Relaxed structures: Ga7Al3

Films of Ga7Al3 with (100) faces were cut to different thicknesses. Each has the bulk's composition, and bare surfaces. Indices refer to the conventional cell of the ordered crystal (C2/m). On the cubic axes of the simpler crystal in which Al and Ga aren't told apart, (100) is of the type {110}. The in-plane lattice was held at the bulk's, and all atoms relaxed.

Ga7Al3 (C2/m), relaxed in PBEsol (our DFT code):
{"group": "C2/m", "cell": {"a": 15.299, "b": 3.929, "c": 5.888, "beta": 104.93}, "sites": [["Al", "2c", 0, 0, 0.5], ["Al", "4i", 0.2002, 0, 0.101], ["Ga", "2a", 0, 0, 0], ["Ga", "4i", 0.0988, 0.5, 0.2992], ["Ga", "4i", 0.1023, 0.5, 0.8007], ["Ga", "4i", 0.2003, 0, 0.601]]}

The (100) surface of Ga7Al3 (C2/m), 7.4 Å film, relaxed in PBEsol (our DFT code):
10
Lattice="3.9298 -0.0001 0 -0.0001 5.8877 0 0 0 18.9238" pbc="T T F"
Ga 1.965 4.914 6.555
Al 1.965 1.97 6.715
Ga 0 0.456 8.008
Ga 0 3.485 8.008
Ga 1.965 1.971 9.462
Al 1.965 4.915 9.462
Ga 0 0.457 10.915
Ga 0 3.485 10.916
Al 1.965 1.971 12.209
Ga 1.965 4.915 12.369

The (100) surface of Ga7Al3 (C2/m), 7.4 Å film, relaxed in r2SCAN (GPAW):
10
Lattice="3.9519 0 0 0 5.8704 0 0 0 18.9238" pbc="T T F"
Ga 1.976 4.9 6.553
Al 1.976 1.965 6.726
Ga 0 0.448 8.01
Ga 0 3.482 8.009
Ga 1.976 1.965 9.462
Al 1.976 4.9 9.462
Ga 0 0.448 10.914
Ga 0 3.482 10.914
Al 1.976 1.965 12.198
Ga 1.976 4.9 12.371

The (100) surface of Ga7Al3 (C2/m), 14.8 Å film, relaxed in PBEsol (our DFT code):
20
Lattice="3.9298 -0.0001 0 -0.0001 5.8877 0 0 0 26.3153" pbc="T T F"
Ga 1.965 4.255 6.301
Ga 0 5.878 6.995
Al 1.965 1.741 7.168
Ga 0 3.481 8.246
Al 1.965 5.408 9.104
Ga 1.965 2.216 9.76
Ga 0 0.623 10.895
Ga 0 3.786 10.963
Al 1.965 2.231 12.444
Ga 1.965 5.157 12.483
Ga 0 0.755 13.832
Al 0 3.681 13.871
Ga 1.965 2.126 15.352
Ga 1.965 5.289 15.421
Ga 0 3.696 16.556
Al 0 0.504 17.211
Ga 1.965 2.431 18.069
Al 0 4.172 19.147
Ga 1.965 0.035 19.32
Ga 0 1.658 20.014

The (100) surface of Ga7Al3 (C2/m), 22.2 Å film, relaxed in PBEsol (our DFT code):
30
Lattice="3.9298 -0.0001 0 -0.0001 5.8877 0 0 0 33.7069" pbc="T T F"
Ga 1.965 4.854 6.591
Al 1.965 1.955 6.8
Ga 0 0.417 7.935
Ga 0 3.441 8.049
Al 1.965 4.925 9.499
Ga 1.965 1.953 9.567
Ga 0 0.511 10.914
Ga 0 3.471 10.946
Al 1.965 2.101 12.443
Ga 1.965 5.01 12.427
Ga 0 0.724 13.875
Al 0 3.673 13.91
Ga 1.965 2.315 15.355
Ga 1.965 5.277 15.402
Al 0 0.998 16.853
Ga 0 3.941 16.853
Ga 1.965 2.606 18.305
Ga 1.965 5.568 18.352
Ga 0 1.271 19.832
Al 0 4.21 19.797
Ga 1.965 2.873 21.28
Al 1.965 5.782 21.264
Ga 0 1.484 22.793
Ga 0 4.412 22.761
Ga 1.965 0.043 24.14
Al 1.965 2.958 24.208
Ga 0 4.442 25.658
Ga 0 1.579 25.772
Al 1.965 0.04 26.907
Ga 1.965 3.029 27.116

The (100) surface of Ga7Al3 (C2/m), 22.2 Å film, relaxed in r2SCAN (GPAW):
30
Lattice="3.9519 0 0 0 5.8704 0 0 0 33.7069" pbc="T T F"
Ga 1.976 4.836 6.593
Al 1.976 1.949 6.838
Ga 0 0.403 7.923
Ga 0 3.44 8.057
Al 1.976 4.925 9.507
Ga 1.976 1.963 9.592
Ga 0 0.52 10.914
Ga 0 3.471 10.954
Ga 1.976 5.002 12.43
Al 1.976 2.115 12.461
Ga 0 0.718 13.865
Al 0 3.658 13.91
Ga 1.976 2.302 15.351
Ga 1.976 5.265 15.411
Al 0 0.995 16.853
Ga 0 3.93 16.853
Ga 1.976 2.595 18.296
Ga 1.976 5.557 18.356
Ga 0 1.271 19.842
Al 0 4.201 19.797
Al 1.976 5.745 21.246
Ga 1.976 2.858 21.277
Ga 0 1.47 22.793
Ga 0 4.389 22.753
Ga 1.976 0.027 24.115
Al 1.976 2.935 24.2
Ga 0 4.42 25.65
Ga 0 1.586 25.784
Al 1.976 0.041 26.869
Ga 1.976 3.024 27.114
